Relaxed structures: Sr2TaO4

In Sr2TaO4, every Sr atom was replaced by Ca or Pb. Each began in the structure of Sr2TaO4, and the atoms and the lattice relaxed within its symmetry.

Sr2TaO4 (I4/mmm), relaxed in r2SCAN (VASP):
{"group": "I4/mmm", "cell": {"a": 4.024, "c": 12.655}, "sites": [["O", "4c", 0, 0.5, 0], ["O", "4e", 0, 0, 0.162], ["Sr", "4e", 0, 0, 0.354], ["Ta", "2a", 0, 0, 0]]}

Sr2TaO4 (I4/mmm), relaxed in PBEsol (VASP):
{"group": "I4/mmm", "cell": {"a": 4.01, "c": 12.552}, "sites": [["O", "4c", 0, 0.5, 0], ["O", "4e", 0, 0, 0.1627], ["Sr", "4e", 0, 0, 0.3543], ["Ta", "2a", 0, 0, 0]]}

Sr2TaO4 (I4/mmm), relaxed in SCAN+rVV10 (VASP):
{"group": "I4/mmm", "cell": {"a": 4.004, "c": 12.612}, "sites": [["O", "4c", 0, 0.5, 0], ["O", "4e", 0, 0, 0.1621], ["Sr", "4e", 0, 0, 0.354], ["Ta", "2a", 0, 0, 0]]}

Sr2TaO4 (I4/mmm), relaxed in LDA (SIESTA):
{"group": "I4/mmm", "cell": {"a": 3.964, "c": 12.468}, "sites": [["O", "4c", 0, 0.5, 0], ["O", "4e", 0, 0, 0.1624], ["Sr", "4e", 0, 0, 0.354], ["Ta", "2a", 0, 0, 0]]}

Ca2TaO4 (I4/mmm), unstable to distortion according to a learned potential, relaxed in r2SCAN (VASP):
{"group": "I4/mmm", "cell": {"a": 3.979, "c": 11.975}, "sites": [["Ca", "4e", 0, 0, 0.354], ["O", "4c", 0, 0.5, 0], ["O", "4e", 0, 0, 0.1696], ["Ta", "2a", 0, 0, 0]]}

Ca2TaO4 (I4/mmm), unstable to distortion according to a learned potential, relaxed in PBEsol (VASP):
{"group": "I4/mmm", "cell": {"a": 3.971, "c": 11.876}, "sites": [["Ca", "4e", 0, 0, 0.3542], ["O", "4c", 0, 0.5, 0], ["O", "4e", 0, 0, 0.1704], ["Ta", "2a", 0, 0, 0]]}

Ca2TaO4 (I4/mmm), unstable to distortion according to a learned potential, relaxed in SCAN+rVV10 (VASP):
{"group": "I4/mmm", "cell": {"a": 3.957, "c": 11.941}, "sites": [["Ca", "4e", 0, 0, 0.3539], ["O", "4c", 0, 0.5, 0], ["O", "4e", 0, 0, 0.1696], ["Ta", "2a", 0, 0, 0]]}

Ca2TaO4 (I4/mmm), unstable to distortion according to a learned potential, relaxed in LDA (SIESTA):
{"group": "I4/mmm", "cell": {"a": 3.925, "c": 11.778}, "sites": [["Ca", "4e", 0, 0, 0.3542], ["O", "4c", 0, 0.5, 0], ["O", "4e", 0, 0, 0.1702], ["Ta", "2a", 0, 0, 0]]}

Pb2TaO4 (I4/mmm), unstable to distortion according to a learned potential, relaxed in r2SCAN (VASP):
{"group": "I4/mmm", "cell": {"a": 3.987, "c": 13.44}, "sites": [["O", "4c", 0, 0.5, 0], ["O", "4e", 0, 0, 0.1495], ["Pb", "4e", 0, 0, 0.3359], ["Ta", "2a", 0, 0, 0]]}

Pb2TaO4 (I4/mmm), unstable to distortion according to a learned potential, relaxed in PBEsol (VASP):
{"group": "I4/mmm", "cell": {"a": 3.977, "c": 13.28}, "sites": [["O", "4c", 0, 0.5, 0], ["O", "4e", 0, 0, 0.1515], ["Pb", "4e", 0, 0, 0.3373], ["Ta", "2a", 0, 0, 0]]}

Pb2TaO4 (I4/mmm), unstable to distortion according to a learned potential, relaxed in SCAN+rVV10 (VASP):
{"group": "I4/mmm", "cell": {"a": 3.963, "c": 13.418}, "sites": [["O", "4c", 0, 0.5, 0], ["O", "4e", 0, 0, 0.1493], ["Pb", "4e", 0, 0, 0.3343], ["Ta", "2a", 0, 0, 0]]}

Pb2TaO4 (I4/mmm), unstable to distortion according to a learned potential, relaxed in LDA (SIESTA):
{"group": "I4/mmm", "cell": {"a": 3.947, "c": 13.188}, "sites": [["O", "4c", 0, 0.5, 0], ["O", "4e", 0, 0, 0.1512], ["Pb", "4e", 0, 0, 0.3399], ["Ta", "2a", 0, 0, 0]]}

Ca2TaO4 (I4/mmm), held on the lattice of Sr2TaO4, relaxed in r2SCAN (VASP):
{"group": "I4/mmm", "cell": {"a": 4.024, "c": 12.654}, "sites": [["Ca", "4e", 0, 0, 0.3504], ["O", "4c", 0, 0.5, 0], ["O", "4e", 0, 0, 0.1652], ["Ta", "2a", 0, 0, 0]]}

Ca2TaO4 (I4/mmm), held on the lattice of Sr2TaO4, relaxed in PBEsol (VASP):
{"group": "I4/mmm", "cell": {"a": 4.01, "c": 12.552}, "sites": [["Ca", "4e", 0, 0, 0.3494], ["O", "4c", 0, 0.5, 0], ["O", "4e", 0, 0, 0.1658], ["Ta", "2a", 0, 0, 0]]}

Ca2TaO4 (I4/mmm), held on the lattice of Sr2TaO4, relaxed in SCAN+rVV10 (VASP):
{"group": "I4/mmm", "cell": {"a": 4.004, "c": 12.608}, "sites": [["Ca", "4e", 0, 0, 0.3507], ["O", "4c", 0, 0.5, 0], ["O", "4e", 0, 0, 0.1652], ["Ta", "2a", 0, 0, 0]]}

Ca2TaO4 (I4/mmm), held on the lattice of Sr2TaO4, relaxed in LDA (SIESTA):
{"group": "I4/mmm", "cell": {"a": 3.963, "c": 12.469}, "sites": [["Ca", "4e", 0, 0, 0.3494], ["O", "4c", 0, 0.5, 0], ["O", "4e", 0, 0, 0.1658], ["Ta", "2a", 0, 0, 0]]}
